Relaxed structures: Mg4SnSiO8

Biaxial strain was applied to Mg4SnSiO8 in the (001) plane. Positive strain is tensile. The atoms and the rest of the lattice relaxed, so that the only stress is the imposed one.

Mg4SnSiO8 (F-43m), relaxed in PBE (VASP):
{"group": "F-43m", "cell": {"a": 8.433}, "sites": [["Mg", "16e", 0.1238, 0.1238, 0.3762], ["O", "16e", 0.1159, 0.1159, 0.6159], ["O", "16e", 0.1168, 0.1168, 0.1168], ["Si", "4a", 0, 0, 0], ["Sn", "4d", 0.25, 0.25, 0.75]]}

Mg4SnSiO8 (F-43m), -1.5% biaxial strain in the (001) plane, relaxed in PBE (VASP):
{"group": "I-4m2", "cell": {"a": 5.874, "c": 8.56}, "sites": [["Mg", "8i", 0, 0.2497, 0.3778], ["O", "8i", 0, 0.2328, 0.6144], ["O", "8i", 0, 0.2338, 0.1175], ["Si", "2a", 0, 0, 0], ["Sn", "2d", 0, 0.5, 0.75]]}

Mg4SnSiO8 (F-43m), +1.5% biaxial strain in the (001) plane, relaxed in PBE (VASP):
{"group": "I-4m2", "cell": {"a": 6.052, "c": 8.314}, "sites": [["Mg", "8i", 0, 0.2453, 0.3746], ["O", "8i", 0, 0.231, 0.6172], ["O", "8i", 0, 0.2333, 0.1161], ["Si", "2a", 0, 0, 0], ["Sn", "2d", 0, 0.5, 0.75]]}

Mg4SnSiO8 (F-43m), +3% biaxial strain in the (001) plane, relaxed in PBE (VASP):
{"group": "I-4m2", "cell": {"a": 6.142, "c": 8.205}, "sites": [["Mg", "8i", 0, 0.2428, 0.3731], ["O", "8i", 0, 0.2305, 0.6185], ["O", "8i", 0, 0.2326, 0.1153], ["Si", "2a", 0, 0, 0], ["Sn", "2d", 0, 0.5, 0.75]]}

Mg4SnSiO8 (F-43m), +3% biaxial strain in the (001) plane, other dimensions held, relaxed in PBE (VASP):
{"group": "I-4m2", "cell": {"a": 6.142, "c": 8.433}, "sites": [["Mg", "8i", 0, 0.2434, 0.3746], ["O", "8i", 0, 0.2305, 0.116], ["O", "8i", 0, 0.2325, 0.617], ["Si", "2a", 0, 0, 0], ["Sn", "2d", 0, 0.5, 0.75]]}
